Relaxed structures: Zr2S

Films of Zr2S with (11-20) faces were cut to different thicknesses. Each has the bulk's composition, and bare surfaces. The in-plane lattice was held at the bulk's, and all atoms relaxed.

Zr2S (P-3m1), relaxed in r2SCAN+SOC:
{"group": "P-3m1", "cell": {"a": 3.528, "c": 5.656}, "sites": [["S", "1a", 0, 0, 0], ["Zr", "2d", "1/3", "2/3", 0.2815]]}

The (11-20) surface of Zr2S (P-3m1), 3.5 Å film, relaxed in r2SCAN:
6
Lattice="5.6573 0 0 0 6.1106 0 0 0 14.7603" pbc="T T F"
S 0 3.055 5.905
Zr 4.347 1.063 6.887
Zr 1.31 5.047 6.887
Zr 1.31 1.992 7.873
Zr 4.347 4.118 7.873
S 0 0 8.855

The (11-20) surface of Zr2S (P-3m1), 3.5 Å film, relaxed in PBEsol:
6
Lattice="5.5141 0 0 0 6.0898 0 0 0 14.7603" pbc="T T F"
S 0 3.045 5.981
Zr 4.176 1.053 6.859
Zr 1.338 5.037 6.859
Zr 1.338 1.992 7.901
Zr 4.176 4.098 7.901
S 0 0 8.779

The (11-20) surface of Zr2S (P-3m1), 3.5 Å film, relaxed in r2SCAN+SOC:
6
Lattice="5.6567 0 0 0 6.1107 0 0 0 14.7603" pbc="T T F"
S 0 3.055 5.906
Zr 4.346 1.063 6.887
Zr 1.31 5.048 6.887
Zr 1.31 1.992 7.873
Zr 4.346 4.118 7.873
S 0 0 8.855

The (11-20) surface of Zr2S (P-3m1), 7.0 Å film, relaxed in r2SCAN:
12
Lattice="5.6573 0 0 0 6.1106 0 0 0 18.2808" pbc="T T F"
S 0 3.055 6.22
Zr 3.994 1.155 6.764
Zr 1.664 4.956 6.764
S 0 0 8.221
Zr 1.506 2.096 8.213
Zr 4.151 4.014 8.213
Zr 4.151 0.959 10.067
S 0 3.055 10.06
Zr 1.506 5.152 10.067
Zr 1.664 1.9 11.517
Zr 3.994 4.21 11.517
S 0 0 12.061

The (11-20) surface of Zr2S (P-3m1), 7.0 Å film, relaxed in PBEsol:
12
Lattice="5.5141 0 0 0 6.0898 0 0 0 18.2808" pbc="T T F"
S 0 3.045 6.205
Zr 3.939 1.163 6.777
Zr 1.576 4.926 6.777
Zr 1.44 2.088 8.205
Zr 4.074 4.002 8.205
S 0 0 8.255
S 0 3.045 10.026
Zr 4.074 0.957 10.076
Zr 1.44 5.133 10.076
Zr 1.576 1.882 11.504
Zr 3.939 4.208 11.504
S 0 0 12.076

The (11-20) surface of Zr2S (P-3m1), 7.0 Å film, relaxed in r2SCAN+SOC:
12
Lattice="5.6567 0 0 0 6.1107 0 0 0 18.2808" pbc="T T F"
S 0 3.055 6.22
Zr 3.993 1.155 6.764
Zr 1.663 4.956 6.764
S 0 0 8.221
Zr 1.506 2.096 8.214
Zr 4.151 4.014 8.214
Zr 4.151 0.959 10.067
S 0 3.055 10.06
Zr 1.506 5.152 10.067
Zr 1.663 1.901 11.517
Zr 3.993 4.21 11.517
S 0 0 12.06

The (11-20) surface of Zr2S (P-3m1), 10.6 Å film, relaxed in r2SCAN:
18
Lattice="5.6573 0 0 0 6.1106 0 0 0 21.8014" pbc="T T F"
S 0 3.055 6.225
Zr 3.999 1.149 6.754
Zr 1.658 4.961 6.754
S 0 0 8.233
Zr 1.531 2.088 8.192
Zr 4.126 4.022 8.192
Zr 4.094 1 10.011
S 0 3.055 10.012
Zr 1.564 5.111 10.011
S 0 0 11.789
Zr 1.564 2.055 11.79
Zr 4.094 4.055 11.79
Zr 4.126 0.967 13.609
S 0 3.055 13.568
Zr 1.531 5.144 13.609
Zr 1.658 1.906 15.048
Zr 3.999 4.204 15.048
S 0 0 15.577

The (11-20) surface of Zr2S (P-3m1), 10.6 Å film, relaxed in PBEsol:
18
Lattice="5.5141 0 0 0 6.0898 0 0 0 21.8014" pbc="T T F"
S 0 3.045 6.208
Zr 3.94 1.167 6.775
Zr 1.574 4.922 6.775
Zr 1.45 2.083 8.194
Zr 4.064 4.006 8.194
S 0 0 8.256
Zr 4.025 0.995 10.005
S 0 3.045 10.015
Zr 1.489 5.095 10.005
S 0 0 11.786
Zr 1.489 2.05 11.797
Zr 4.025 4.04 11.797
S 0 3.045 13.545
Zr 4.064 0.961 13.607
Zr 1.45 5.128 13.607
Zr 1.574 1.877 15.027
Zr 3.94 4.212 15.027
S 0 0 15.593

The (11-20) surface of Zr2S (P-3m1), 10.6 Å film, relaxed in r2SCAN+SOC:
18
Lattice="5.6567 0 0 0 6.1107 0 0 0 21.8014" pbc="T T F"
S 0 3.055 6.225
Zr 4 1.148 6.752
Zr 1.657 4.962 6.752
S 0 0 8.233
Zr 1.53 2.088 8.192
Zr 4.126 4.023 8.192
Zr 4.094 1 10.011
S 0 3.055 10.012
Zr 1.563 5.111 10.011
S 0 0 11.789
Zr 1.563 2.055 11.791
Zr 4.094 4.055 11.791
Zr 4.126 0.968 13.61
S 0 3.055 13.569
Zr 1.53 5.143 13.61
Zr 1.657 1.907 15.05
Zr 4 4.204 15.05
S 0 0 15.576

The (11-20) surface of Zr2S (P-3m1), 14.1 Å film, relaxed in r2SCAN:
24
Lattice="5.6573 0 0 0 6.1106 0 0 0 25.3219" pbc="T T F"
S 0 3.055 6.219
Zr 3.999 1.149 6.751
Zr 1.659 4.962 6.751
S 0 0 8.229
Zr 1.527 2.086 8.183
Zr 4.13 4.025 8.183
Zr 4.09 1.007 10.003
S 0 3.055 10.019
Zr 1.568 5.103 10.003
S 0 0 11.794
Zr 1.589 2.044 11.775
Zr 4.068 4.067 11.775
Zr 4.068 1.012 13.547
S 0 3.055 13.528
Zr 1.589 5.099 13.547
S 0 0 15.303
Zr 1.568 2.048 15.318
Zr 4.09 4.063 15.318
Zr 4.13 0.969 17.139
S 0 3.055 17.093
Zr 1.527 5.141 17.139
Zr 1.659 1.907 18.571
Zr 3.999 4.204 18.571
S 0 0 19.103

The (11-20) surface of Zr2S (P-3m1), 14.1 Å film, relaxed in PBEsol:
24
Lattice="5.5141 0 0 0 6.0898 0 0 0 25.3219" pbc="T T F"
S 0 3.045 6.206
Zr 3.932 1.171 6.785
Zr 1.582 4.919 6.785
Zr 1.442 2.083 8.192
Zr 4.072 4.006 8.192
S 0 0 8.259
Zr 4.018 1.004 10.011
S 0 3.045 10.027
Zr 1.496 5.086 10.011
S 0 0 11.793
Zr 1.508 2.036 11.785
Zr 4.007 4.054 11.785
Zr 4.007 1.009 13.537
S 0 3.045 13.529
Zr 1.508 5.081 13.537
S 0 0 15.295
Zr 1.496 2.041 15.311
Zr 4.018 4.049 15.311
Zr 4.072 0.961 17.13
S 0 3.045 17.063
Zr 1.442 5.128 17.13
Zr 1.582 1.874 18.537
Zr 3.932 4.216 18.537
S 0 0 19.116

The (11-20) surface of Zr2S (P-3m1), 14.1 Å film, relaxed in r2SCAN+SOC:
24
Lattice="5.6567 0 0 0 6.1107 0 0 0 25.3219" pbc="T T F"
S 0 3.055 6.219
Zr 4 1.147 6.748
Zr 1.657 4.964 6.748
S 0 0 8.228
Zr 1.527 2.085 8.182
Zr 4.13 4.025 8.182
Zr 4.09 1.008 10.003
S 0 3.055 10.018
Zr 1.567 5.103 10.003
S 0 0 11.794
Zr 1.588 2.044 11.775
Zr 4.069 4.067 11.775
Zr 4.069 1.012 13.547
S 0 3.055 13.528
Zr 1.588 5.099 13.547
S 0 0 15.304
Zr 1.567 2.048 15.319
Zr 4.09 4.063 15.319
Zr 4.13 0.97 17.14
S 0 3.055 17.094
Zr 1.527 5.141 17.14
Zr 1.657 1.908 18.574
Zr 4 4.203 18.574
S 0 0 19.103
